Crystal record: ZrTaCo6Al4 (Pmm2)

This crystal was modelled from TiCo3Al2 (Pmma; itself made from CoAl by substitution) by replacing 50% of the Ti by Ta in an ordered pattern, then replacing Ti by Zr.

We optimised the atoms and lattice with plane-wave PBE in our DFT code, keeping the symmetry. We then ran r2SCAN (our DFT code) and rev-vdW-DF2 (VASP) on the result. For comparison we relaxed it with the machine-learned potential PET-OMat-S.

Computing times, on virtual CPUs of a shared Intel Xeon (Granite Rapids) server
Method | k-points | One run
PBE (our DFT code) | 6×11×4 | 82 s on 16 CPUs
rev-vdW-DF2 (VASP) | 6×11×4 | not given
r2SCAN (our DFT code) | 6×11×4 | 3.4 min on 6 CPUs
PET-OMat-S | n/a | under 1 s on 1 CPU
One run is the wall time to compute the 12-atom cell from scratch, at fixed geometry with those k-points, plus any analysis of its bands, orbitals and charges, which differs between methods.

The density of states is a broadened average over interpolated bands, and can be 20% or more from the value at the Fermi level itself. The spins were started parallel, and another order may lie lower.

The crystal is orthorhombic, Pmm2 (No. 25), with a = 3.006 Å, b = 5.885 Å, c = 8.839 Å. Its sites are Al 1a (0, 0, 0.173), 1b (0, 1/2, 0.829), 1b (0, 1/2, 0.500), 1a (0, 0, 0.497); Ta 1b (0, 1/2, 0.172); Zr 1a (0, 0, 0.829); Co 2h (1/2, 0.256, 0.007), 2h (1/2, 0.256, 0.657), 2h (1/2, 0.252, 0.336).

Property | Method and value
Formation energy (eV/atom) | PBE gives −0.455, PET-OMat-S gives −0.463
Spin moment per atom (μB) | PBE gives 0.25, r2SCAN gives 0.29, rev-vdW-DF2 gives 0.22
Volume per atom (Å³) | PBE gives 13.03, PET-OMat-S gives 13.01
Bulk modulus (GPa) | PET-OMat-S gives 162
Density of states within 0.4 eV of E_F (states/eV per atom) | PBE gives 0.52, r2SCAN gives 0.33, rev-vdW-DF2 gives 0.59

It has no band gap in PBE, and the states at the Fermi level are mainly Co d. The force field EAM has no result, as it relaxes the crystal to another structure.

At 0 K, PET-OMat-S finds no imaginary vibration in a supercell of 24 atoms.